PdFe (R-3m)

PdFe was built from CoFe (R-3m; itself made from Fe by substitution) by replacing Co by Pd.

Structure relaxed by PBEsol in a DFT program. Also run on that structure: r2SCAN. Relaxed separately: the machine-learned potential SevenNet-l3i5.

Computing times, on virtual CPUs of a shared Intel Xeon (Granite Rapids) server
Method | k-points | One run
PBEsol | 9×9×9 | 3.4 min on 2 CPUs
r2SCAN | 9×9×9 | 3 min on 2 CPUs
SevenNet-l3i5 | n/a | under 1 s on 1 CPU
One run is the wall time to compute the 8-atom cell from scratch, at fixed geometry with those k-points, plus any analysis of its bands, orbitals and charges, which differs between methods.

A machine-learned potential finds that this structure, once disturbed, distorts and gains at least 15 meV per atom. The density of states is a broadened average over interpolated bands, and can be 20% or more from the value at the Fermi level itself. Bulk PdFe was computed with one antiparallel order, which can lower its symmetry. At its relaxed geometry under PBEsol, the parallel order ends about 55 meV per magnetic atom lower, so the moment, gap and stability given are not the ground state's.

data_PdFe
_symmetry_space_group_name_H-M 'R-3m'
_symmetry_Int_Tables_number 166
_cell_length_a 2.652
_cell_length_b 2.652
_cell_length_c 25.637
_cell_angle_alpha 90
_cell_angle_beta 90
_cell_angle_gamma 120
loop_
_atom_site_label
_atom_site_fract_x
_atom_site_fract_y
_atom_site_fract_z
Fe1 0 0 0.1281
Pd1 0 0 0.3793

At 0 K, SevenNet-l3i5 finds it unstable, with imaginary vibration at the zone centre (down to 71i cm⁻¹). In PBEsol it is unstable against its elements.

Property | PBEsol | SevenNet-l3i5 | r2SCAN
Formation energy (eV/atom) | 0.087 | 0.070 | n/a
Volume per atom (Å³) | 13.01 | 13.67 | n/a
Density of states within 0.4 eV of E_F (states/eV per atom) | 1.16 | n/a | 0.80

It has no band gap in PBEsol, and the states at the Fermi level are mainly Fe d and Pd d.

The measured saturation moment per atom is 1.604 μB (quoted by Burzo et al., 2010; one of 2 reports; on samples of about this composition whose sites are disordered; it includes the orbital moment), while PBEsol gives 0.00 μB. The measured ordered moment of Fe is 2.85 μB (quoted by Burzo et al., 2010; one of 2 reports; on samples of about this composition whose sites are disordered; it includes the orbital moment), while PBEsol gives 2.48 μB.